Relaxed structures: V2W3N5

One point defect at a time was put into V2W3N5: N vacancy (site 4 of 5); V vacancy (site 1 of 2); O interstitial. The perfect cell has 30 atoms. Its lattice was held, and the atoms relaxed.

V2W3N5 (Cm), relaxed in r2SCAN:
{"group": "Cm", "cell": {"a": 7.389, "b": 2.823, "c": 9.633, "beta": 108.31}, "sites": [["N", "2a", 0.0999, 0.5, 0.0675], ["N", "2a", 0.1997, 0, 0.4633], ["N", "2a", 0.3004, 0.5, 0.8686], ["N", "2a", 0.4009, 0, 0.265], ["N", "2a", 0.4996, 0.5, 0.6691], ["V", "2a", 0.0994, 0, 0.9016], ["V", "2a", 0.1992, 0.5, 0.2974], ["W", "2a", 0.3001, 0, 0.7043], ["W", "2a", 0.4013, 0.5, 0.1007], ["W", "2a", 0.4995, 0, 0.4959]]}

V2W3N5 (Cm), relaxed in PBEsol:
{"group": "Cm", "cell": {"a": 7.353, "b": 2.81, "c": 9.594, "beta": 108.34}, "sites": [["N", "2a", 0.1002, 0.5, 0.0672], ["N", "2a", 0.1996, 0, 0.4623], ["N", "2a", 0.3001, 0.5, 0.869], ["N", "2a", 0.4006, 0, 0.2651], ["N", "2a", 0.4998, 0.5, 0.6696], ["V", "2a", 0.0996, 0, 0.9018], ["V", "2a", 0.1995, 0.5, 0.2975], ["W", "2a", 0.3001, 0, 0.7043], ["W", "2a", 0.4011, 0.5, 0.1006], ["W", "2a", 0.4993, 0, 0.4958]]}

A neutral N vacancy (site 4 of 5) in V2W3N5 (Cm), 30-atom cell, relaxed in r2SCAN:
29
Lattice="3.6944 -4.2352 0.0486 -3.6944 -4.2352 -0.0486 3.1463 0 -9.1047" pbc="T T T"
V 2.1 -5.657 -8.214
V 5.78 -4.235 -8.17
V 2.1 -2.813 -8.214
N 4.227 -5.637 -7.894
N 0.486 -4.235 -7.909
N 4.227 -2.833 -7.894
W -0.02 -5.646 -6.42
W 3.727 -4.235 -6.388
W -0.02 -2.824 -6.42
N 2.113 -5.654 -6.074
N 2.113 -2.816 -6.074
W 1.574 -7.071 -4.537
W 1.566 -4.235 -4.53
W 1.574 -1.399 -4.537
N -0.032 -5.644 -4.248
N 3.686 -4.235 -4.204
N -0.032 -2.826 -4.248
V 3.159 -5.643 -2.682
V -0.543 -4.235 -2.739
V 3.159 -2.827 -2.682
N 1.562 -7.065 -2.393
N 1.563 -4.235 -2.414
N 1.562 -1.405 -2.393
W 1.048 -5.646 -0.908
W -2.646 -4.235 -0.94
W 1.048 -2.824 -0.908
N -0.52 -7.055 -0.636
N -0.527 -4.235 -0.617
N -0.52 -1.415 -0.636

A neutral N vacancy (site 4 of 5) in V2W3N5 (Cm), 30-atom cell, relaxed in PBEsol:
29
Lattice="3.6763 -4.2146 0.0469 -3.6763 -4.2146 -0.0469 3.1346 0 -9.0679" pbc="T T T"
V 2.095 -5.629 -8.182
V 2.095 -2.8 -8.182
V 5.761 -4.215 -8.147
N 4.215 -5.609 -7.861
N 0.485 -4.215 -7.876
N 4.215 -2.82 -7.861
W -0.015 -5.619 -6.396
W 3.702 -4.215 -6.362
W -0.015 -2.81 -6.396
N 2.102 -5.629 -6.055
N 2.102 -2.8 -6.055
W 1.565 -7.033 -4.512
W 1.559 -4.215 -4.512
W 1.565 -1.396 -4.512
N -0.033 -5.615 -4.225
N 3.672 -4.215 -4.191
N -0.033 -2.814 -4.225
V 3.143 -5.618 -2.674
V -0.538 -4.215 -2.726
V 3.143 -2.811 -2.674
N 1.558 -7.031 -2.386
N 1.561 -4.215 -2.405
N 1.558 -1.398 -2.386
W 1.044 -5.619 -0.903
W -2.632 -4.215 -0.934
W 1.044 -2.81 -0.903
N -0.52 -7.021 -0.63
N -0.526 -4.215 -0.61
N -0.52 -1.408 -0.63

A neutral V vacancy (site 1 of 2) in V2W3N5 (Cm), 30-atom cell, relaxed in r2SCAN:
29
Lattice="3.6944 -4.2352 0.0486 -3.6944 -4.2352 -0.0486 3.1463 0 -9.1047" pbc="T T T"
V 2.104 -5.633 -8.206
V 2.104 -2.837 -8.206
N 4.116 -5.67 -7.866
N 0.577 -4.235 -7.949
N 4.116 -2.8 -7.866
W -0.02 -5.642 -6.454
W -0.02 -2.829 -6.454
W 3.726 -4.235 -6.436
N 2.108 -5.653 -6.097
N 2.108 -2.817 -6.097
N 5.765 -4.235 -5.985
W 1.564 -7.055 -4.518
W 1.585 -4.235 -4.52
W 1.564 -1.415 -4.518
N -0.008 -5.632 -4.234
N 3.686 -4.235 -4.184
N -0.008 -2.838 -4.234
V 3.175 -5.676 -2.665
V -0.536 -4.235 -2.71
V 3.175 -2.794 -2.665
N 1.583 -7.066 -2.407
N 1.561 -4.235 -2.392
N 1.583 -1.405 -2.407
W 1.056 -5.64 -0.891
W -2.691 -4.235 -0.919
W 1.056 -2.83 -0.891
N -0.491 -7.03 -0.7
N -0.491 -1.44 -0.7
N -0.526 -4.235 -0.627

A neutral V vacancy (site 1 of 2) in V2W3N5 (Cm), 30-atom cell, relaxed in PBEsol:
29
Lattice="3.6763 -4.2146 0.0469 -3.6763 -4.2146 -0.0469 3.1346 0 -9.0679" pbc="T T T"
V 2.095 -5.606 -8.177
V 2.095 -2.823 -8.177
N 0.578 -4.215 -7.918
N 4.104 -5.642 -7.84
N 4.104 -2.787 -7.84
W -0.016 -5.612 -6.425
W 3.71 -4.215 -6.41
W -0.016 -2.817 -6.425
N 2.101 -5.627 -6.079
N 2.101 -2.802 -6.079
N 5.742 -4.215 -5.969
W 1.558 -7.021 -4.498
W 1.58 -4.215 -4.501
W 1.558 -1.408 -4.498
N -0.008 -5.605 -4.21
N 3.666 -4.215 -4.16
N -0.008 -2.824 -4.21
V 3.157 -5.647 -2.658
V -0.533 -4.215 -2.699
V 3.157 -2.782 -2.658
N 1.577 -7.031 -2.396
N 1.559 -4.215 -2.382
N 1.577 -1.398 -2.396
W 1.053 -5.614 -0.886
W -2.676 -4.215 -0.915
W 1.053 -2.815 -0.886
N -0.493 -6.996 -0.692
N -0.493 -1.433 -0.692
N -0.524 -4.215 -0.619

A neutral O interstitial in V2W3N5 (Cm), 30-atom cell, relaxed in r2SCAN:
31
Lattice="3.6944 -4.2352 0.0486 -3.6944 -4.2352 -0.0486 3.1463 0 -9.1047" pbc="T T T"
V 5.748 -4.16 -8.302
V 2.132 -5.601 -8.243
V 2.089 -2.801 -8.234
N 4.168 -2.776 -8.003
N 4.244 -5.598 -7.942
N 0.536 -4.202 -7.941
W 3.627 -4.16 -6.515
W 0.065 -2.677 -6.459
N 1.957 -7.917 -6.373
W 0.17 -5.783 -6.443
N 2.184 -5.551 -6.126
N 2.083 -2.88 -6.021
O 2.361 -0.594 -5.793
W 1.532 -7.009 -4.476
W 1.552 -4.281 -4.509
W 1.527 -1.563 -4.372
N 3.675 -4.26 -4.171
N -0.082 -2.906 -4.206
N -0.045 -5.714 -4.09
V 3.125 -5.672 -2.691
V -0.54 -4.274 -2.716
V 3.153 -2.849 -2.65
N 1.557 -7.077 -2.373
N 1.55 -4.242 -2.402
N 1.553 -1.415 -2.345
W 1.042 -5.636 -0.923
W -2.657 -4.225 -0.933
W 1.025 -2.813 -0.929
N -0.525 -7.033 -0.64
N -0.533 -4.222 -0.644
N -0.543 -1.399 -0.649

A neutral O interstitial in V2W3N5 (Cm), 30-atom cell, relaxed in PBEsol:
31
Lattice="3.6763 -4.2146 0.0469 -3.6763 -4.2146 -0.0469 3.1346 0 -9.0679" pbc="T T T"
V 5.739 -4.162 -8.263
V 2.121 -5.579 -8.217
V 2.086 -2.789 -8.208
N 4.156 -2.767 -7.971
N 4.222 -5.572 -7.912
N 0.541 -4.181 -7.913
W 3.617 -4.134 -6.477
N 1.944 -7.883 -6.382
W 0.16 -5.724 -6.439
W 0.061 -2.665 -6.44
N 2.169 -5.517 -6.123
N 2.089 -2.833 -6.014
O 2.4 -0.518 -5.68
W 1.514 -6.997 -4.459
W 1.544 -4.259 -4.498
W 1.513 -1.55 -4.351
N -0.085 -2.891 -4.183
N -0.036 -5.7 -4.062
N 3.644 -4.246 -4.139
V 3.106 -5.649 -2.681
V -0.537 -4.258 -2.702
V 3.132 -2.844 -2.639
N 1.55 -7.047 -2.368
N 1.54 -4.227 -2.398
N 1.55 -1.412 -2.335
W 1.035 -5.614 -0.921
W -2.641 -4.21 -0.932
W 1.022 -2.806 -0.926
N -0.527 -7.01 -0.636
N -0.533 -4.206 -0.637
N -0.541 -1.401 -0.648
